Relaxed structures: Y2SiSe

Films of Y2SiSe were cut with (001), (110) or (101) faces. Each has the bulk's composition, and bare surfaces. Indices refer to the conventional cell of the ordered crystal (I41/amd). On the cubic axes of the simpler crystal in which Si and Se aren't told apart, (001) is of the type {100}, (110) is of the type {110} and (101) is of the type {210}. The in-plane lattice was held at the bulk's, and all atoms relaxed.

Y2SiSe (I41/amd), relaxed in PBEsol:
{"group": "I4_1/amd", "origin": 2, "cell": {"a": 5.725, "c": 11.515}, "sites": [["Se", "4a", 0, 0.25, 0.875], ["Si", "4b", 0, 0.25, 0.375], ["Y", "8e", 0, 0.25, 0.1279]]}

The (001) surface of Y2SiSe (I41/amd), 8.6 Å film, relaxed in r2SCAN:
12
Lattice="5.8093 0 0 0 5.8093 0 0 0 18.8202" pbc="T T F"
Si 2.905 0 6.441
Se 0 2.905 6.402
Y 0 0 6.619
Y 2.905 2.905 6.551
Y 2.905 0 9.34
Si 0 0 9.41
Se 2.905 2.905 9.41
Y 0 2.905 9.48
Y 0 0 12.201
Y 2.905 2.905 12.269
Se 2.905 0 12.418
Si 0 2.905 12.379

The (001) surface of Y2SiSe (I41/amd), 8.6 Å film, relaxed in PBEsol:
12
Lattice="5.7252 0 0 0 5.7252 0 0 0 18.8202" pbc="T T F"
Se 0 2.863 6.422
Si 2.863 0 6.496
Y 0 0 6.645
Y 2.863 2.863 6.607
Si 0 0 9.41
Y 2.863 0 9.373
Y 0 2.863 9.447
Se 2.863 2.863 9.41
Y 0 0 12.176
Y 2.863 2.863 12.214
Si 0 2.863 12.324
Se 2.863 0 12.398

The (110) surface of Y2SiSe (I41/amd), 8.1 Å film, relaxed in r2SCAN:
16
Lattice="7.1533 -0.0108 0 -2.4253 6.7296 0 0 0 19.0745" pbc="T T F"
Si 0 0 6.389
Se 2.364 3.359 6.372
Y 4.838 1.7 6.691
Y -0.11 5.019 6.691
Y 1.151 1.713 8.36
Y 3.577 5.006 8.36
Se 3.577 -0.005 8.506
Si -1.213 3.365 8.585
Si 2.364 3.359 10.49
Se 0 0 10.568
Y 4.728 1.708 10.715
Y 0 5.011 10.715
Y 1.262 1.705 12.384
Y 3.466 5.013 12.384
Si 3.577 -0.005 12.686
Se -1.213 3.365 12.702

The (110) surface of Y2SiSe (I41/amd), 8.1 Å film, relaxed in PBEsol:
16
Lattice="7.0383 -0.0026 0 -2.3788 6.6242 0 0 0 19.0745" pbc="T T F"
Si 0 0 6.414
Se 2.33 3.311 6.382
Y 4.724 1.698 6.725
Y -0.064 4.924 6.725
Y 1.146 1.677 8.395
Y 3.513 4.945 8.395
Se 3.519 -0.001 8.543
Si -1.189 3.312 8.617
Se 0 0 10.532
Si 2.33 3.311 10.457
Y 4.666 1.676 10.679
Y -0.006 4.946 10.679
Y 1.204 1.699 12.35
Y 3.455 4.923 12.35
Si 3.519 -0.001 12.661
Se -1.189 3.312 12.692

The (101) surface of Y2SiSe (I41/amd), 10.3 Å film, relaxed in r2SCAN:
16
Lattice="5.8093 0 0 -2.9046 6.537 0 0 0 21.9729" pbc="T T F"
Se 2.905 2.749 6.323
Y 0 2.76 6.657
Si 0 5.237 7.745
Y 2.905 5.177 7.857
Y 2.905 1.281 8.898
Si 0 1.289 9.004
Y 0 3.885 10.308
Se 2.905 3.913 10.397
Se 2.905 0.054 11.576
Y 0 0.083 11.665
Si 0 2.678 12.969
Y 2.905 2.687 13.075
Y 0 5.328 14.116
Si 2.905 5.267 14.228
Y 0 1.208 15.316
Se 2.905 1.219 15.65

The (101) surface of Y2SiSe (I41/amd), 10.3 Å film, relaxed in PBEsol:
16
Lattice="5.7252 0 0 -2.8626 6.4299 0 0 0 21.9729" pbc="T T F"
Se 2.863 2.69 6.37
Y 0 2.678 6.708
Si 0 5.17 7.77
Y 2.863 5.082 7.889
Si 0 1.258 9.049
Y 2.863 1.293 8.964
Y 0 3.843 10.316
Se 2.863 3.853 10.401
Se 2.863 0.05 11.572
Y 0 0.059 11.657
Si 0 2.645 12.924
Y 2.863 2.61 13.009
Y 0 5.251 14.084
Si 2.863 5.163 14.203
Y 0 1.225 15.265
Se 2.863 1.213 15.603
